Triclinic HfSnPtSe5S from first principles

This crystal was built from HfSnPtS6 (P312; itself made from SnS2 by substitution) by replacing 83.3% of the S by Se in an ordered pattern.

r2SCAN+rVV10: meta-GGA DFT (our DFT code), gave the structure
HSE06: hybrid DFT (our DFT code), at the r2SCAN+rVV10 geometry
rVV10: plane-wave DFT (our DFT code), relaxed for itself

Computing times, on virtual CPUs of a shared AMD EPYC server
Method | k-points | One run
r2SCAN+rVV10 (our DFT code) | 5×5×4 | 3.1 min on 1 CPU
rVV10 (our DFT code) | 5×5×4 | 2.2 min on 1 CPU
r2SCAN (VASP) | 5×5×4 | not given
HSE06 (our DFT code) | 3×3×2 | 78 s on 1 CPU
One run is the wall time to compute the 9-atom cell from scratch, at fixed geometry with those k-points, plus any analysis of its bands, orbitals and charges, which differs between methods.

Spin-orbit coupling is left out of the properties listed below, though the crystal holds Pt. The formation energy's elemental references include the S8 molecule.

data_HfSnPtSe5S
_symmetry_space_group_name_H-M 'P1'
_symmetry_Int_Tables_number 1
_cell_length_a 6.24
_cell_length_b 6.363
_cell_length_c 6.38
_cell_angle_alpha 61.53
_cell_angle_beta 88.56
_cell_angle_gamma 87.54
loop_
_atom_site_label
_atom_site_fract_x
_atom_site_fract_y
_atom_site_fract_z
Se1 0.2591 0.3215 0.0142
Se2 0.7562 0.3399 0.6434
Se3 0.234 0.6365 0.3213
Se4 0.7619 0.6571 0.0187
Se5 0.236 0.0109 0.6511
S1 0.7641 0.0212 0.341
Sn1 0.0025 0.668 0.6648
Hf1 0.987 0.0204 0.0184
Pt1 0.9992 0.3244 0.3272

Property | r2SCAN+rVV10 | HSE06 | rVV10
Band gap (eV) | 1.10 | 1.53 | 0.39
Formation energy (eV/atom) | −0.776 | n/a | −0.625
Volume per atom (Å³) | 24.72 | n/a | 25.27
Bulk modulus (GPa) | n/a | n/a | 33
Harmonic-mean electron mass (m_e) | n/a | n/a | 0.519

In r2SCAN+rVV10 the gap is indirect; the valence edge is mainly Se p. BEEF-vdW in the program VASP disagrees on the volume per atom, giving 27.38 Å³.

At 0 K, r2SCAN+rVV10 finds no imaginary vibration at the zone centre.